Relaxed structures: ZrSi

One point defect at a time was put into ZrSi: Zr-on-Si antisite; Zr vacancy. The perfect cell has 28 atoms. Its lattice was held, and the atoms relaxed.

A neutral Zr-on-Si antisite in ZrSi (Cmcm), 28-atom cell, relaxed in PBE (VASP):
28
Lattice="5.6689 4.9806 -3.7652 -5.6689 4.9806 3.7652 7.5585 0 3.7652" pbc="T T T"
Zr 3.796 3.517 -0.96
Si 1.891 5.738 -0.957
Si 5.673 5.768 -0.981
Zr 7.559 3.713 -0.941
Zr 1.904 8.495 -0.915
Zr -0.084 6.399 0.8
Zr 3.841 6.432 0.821
Zr 1.911 1.409 0.925
Si 1.892 4.174 0.894
Si 5.637 4.211 0.93
Si 9.455 4.198 0.948
Si -0.007 9.178 0.935
Zr 7.537 6.39 0.957
Si 3.811 9.191 0.952
Zr 5.607 1.452 1.062
Si 7.557 0.758 2.84
Zr 0.031 3.512 2.809
Zr 3.749 3.512 2.839
Zr 7.544 3.514 2.798
Si 5.57 5.737 2.796
Zr 1.89 5.962 2.824
Zr 5.653 8.497 2.842
Si 3.775 0.788 2.863
Si -1.791 5.737 2.852
Zr 5.669 1.438 4.707
Si 5.669 4.187 4.707
Si 1.887 4.174 4.753
Zr 3.864 6.399 4.848

A neutral Zr vacancy in ZrSi (Cmcm), 28-atom cell, relaxed in PBE (VASP):
27
Lattice="5.6689 4.9806 -3.7652 -5.6689 4.9806 3.7652 7.5585 0 3.7652" pbc="T T T"
Si 1.896 5.76 -0.955
Zr 3.746 3.553 -0.94
Si 5.677 5.772 -0.945
Zr 1.884 8.53 -0.946
Si 5.747 4.183 0.887
Si 9.374 4.176 0.883
Zr -0.012 6.405 0.914
Zr 3.785 6.413 0.927
Zr 7.558 6.414 0.929
Zr 1.89 1.434 0.954
Zr 5.663 1.432 0.956
Si 1.89 4.198 0.961
Si 0.074 9.156 0.999
Si 3.701 9.164 0.996
Si 3.772 0.791 2.827
Si 7.552 0.78 2.838
Zr 7.565 3.549 2.828
Zr -0.007 3.557 2.83
Zr 3.786 3.557 2.817
Si -1.879 5.765 2.843
Si 1.89 5.806 2.824
Si 5.658 5.765 2.805
Zr 5.703 8.534 2.822
Zr 5.669 1.44 4.707
Si 1.89 4.198 4.686
Si 5.669 4.207 4.707
Zr 3.792 6.405 4.734
